Orthorhombic Pd2CuPb from first principles

Pd2CuPb was modelled from Pd2CuSn (Pmmn) by replacing Sn by Pb.

Method
The geometry is from r2SCAN (VASP, 500 eV cutoff) under symmetry constraints. Values from PBEsol (VASP) and the machine-learned potential PET-OMat-S follow a separate relaxation.

Computing times, on virtual CPUs of a shared AMD EPYC server
Method | k-points | One run
r2SCAN (VASP) | 9×7×9 | not given
r2SCAN (GPAW) | 9×7×9 | 12 min on 8 CPUs
PBEsol (VASP) | 9×7×9 | not given
r2SCAN-L (VASP) | 9×7×9 | not given
PET-OMat-S | n/a | under 1 s on 1 CPU
One run is the wall time to compute the 8-atom cell from scratch, at fixed geometry with those k-points, plus any analysis of its bands, orbitals and charges, which differs between methods.

The density of states is a broadened average over interpolated bands, and can be 20% or more from the value at the Fermi level itself.

Structure
The crystal is orthorhombic (Pmmn). Its primitive cell in JSON:
{"lattice_angstrom": [[4.6544, 0.0, 0.0], [0.0, 5.7349, 0.0], [0.0, 0.0, 4.8996]], "species": ["Cu", "Cu", "Pd", "Pd", "Pd", "Pd", "Pb", "Pb"], "fractional": [[0.5, 0.5, 0.7159], [0.0, 0.0, 0.2841], [0.5, 0.2493, 0.1854], [0.0, 0.2507, 0.8146], [0.5, 0.7507, 0.1854], [0.0, 0.7493, 0.8146], [0.5, 0.0, 0.6812], [0.0, 0.5, 0.3188]]}

Stability
At 0 K, PET-OMat-S finds no imaginary vibration in a supercell of 64 atoms.

Properties
Method | Formation energy (eV/atom) | Volume per atom (Å³) | Bulk modulus (GPa) | Density of states within 0.4 eV of E_F (states/eV per atom)
r2SCAN | −0.165 | 16.35 | n/a | 0.38
PBEsol | −0.157 | 15.91 | n/a | 0.39
PET-OMat-S | −0.145 | 16.75 | 109 | n/a

It has no band gap in r2SCAN.